KNiHfF7 (Cmcm)

The starting structure is that of RbMnZrF7 (Cmcm), with Mn replaced by Ni, Zr replaced by Hf, and Rb replaced by K.

Method
VASP relaxed the atoms and the lattice in PBE+U, with PBE PAW potentials (F, K_sv, Ni_pv, Hf_pv), a 520 eV cutoff, Gaussian smearing of 0.05 eV, U = 6.2 eV on Ni d and 4×4×3 k-points along the computed cell's own vectors. r2SCAN was run once at that geometry, with no U, from the same starting spins. The spins are collinear and spin–orbit coupling is left out, so no moment has an orbital part. An atom's moment is the part within a sphere round it, so the atoms' moments needn't add up to the cell's. In a test, such moments on V to Ni lay typically 0.2 to 0.4 μB from measured ordered moments. In a test, a search of spin orders like the one below ended with antiparallel spins for three in four known antiferromagnets, and with parallel ones for seven in eight ferromagnets.

Computing times, on virtual CPUs of a shared server
Method | k-points | Work | Runs | Total CPU time
PBE+U (VASP) | 4×4×3 | 1 cell of 20 atoms, relaxed | 4 | 97 min
r2SCAN (VASP) | 4×4×3 | 1 cell of 20 atoms, fixed geometry | 1 | 80 min
A total includes any relaxation, mostly from another method's geometry, and further runs for band edges, spin states, other properties or references, whose cells and meshes can differ.

A machine-learned potential finds that the relaxed structure, once disturbed, distorts and gains about 16 meV per atom or more. The PBE+U formation energy is against the pure elements, each relaxed by the same method but with no U on Ni. It includes the fitted corrections of Wang et al. (2021) that the Materials Project uses: −0.462 eV for each F and −2.541 eV for each Ni. In a test on known compounds, such values lay typically 0.05 eV per atom from measured enthalpies, and over 0.18 in one case of ten. It doesn't show whether the crystal is stable against other compounds.

Structure
The crystal is orthorhombic, Cmcm (No. 63), with a = 6.525 Å, b = 11.076 Å, c = 8.026 Å. These and the sites are of the conventional cell, and the computed one has 20 atoms.

Element | Site | Position | Spin moment in PBE+U (μB) | Spin moment in r2SCAN (μB)
F | 8g | 0.3027, 0.1348, 1/4 | 0.00 | 0.01
F | 8g | 0.1866, 0.3413, 1/4 | 0.02 | 0.03
F | 8f | 0, 0.1930, 0.5011 | 0.02 | 0.02
F | 4c | 0, 0.0001, 1/4 | 0.02 | 0.03
K | 4b | 0, 1/2, 0 | 0.00 | 0.00
Ni | 4c | 0, 0.1817, 3/4 | 1.86 | 1.79
Hf | 4c | 0, 0.1853, 1/4 | 0.02 | 0.02

Results
Net spin moment of the 20-atom cell: PBE+U gives 4.00 μB, r2SCAN gives 4.00 μB
Formation energy: PBE+U gives −3.438 eV/atom
Volume: PBE+U gives 14.50 Å³ per atom

In PBE+U the state given has parallel spins, and a gap at the computed k-points. Its spins started with sizes of 3 μB on Ni. The crystal was first relaxed from a start with parallel spins, and one other pattern of signs was then tried at that geometry. The first state is the one given. The other had antiparallel spins that cancel, and lay within 1 meV per atom of Ni of it, above or below. So small a difference leaves the true order open. The relaxation kept the symmetry of the atoms and their starting spins. Any distortions of under 0.02 Å were then averaged out.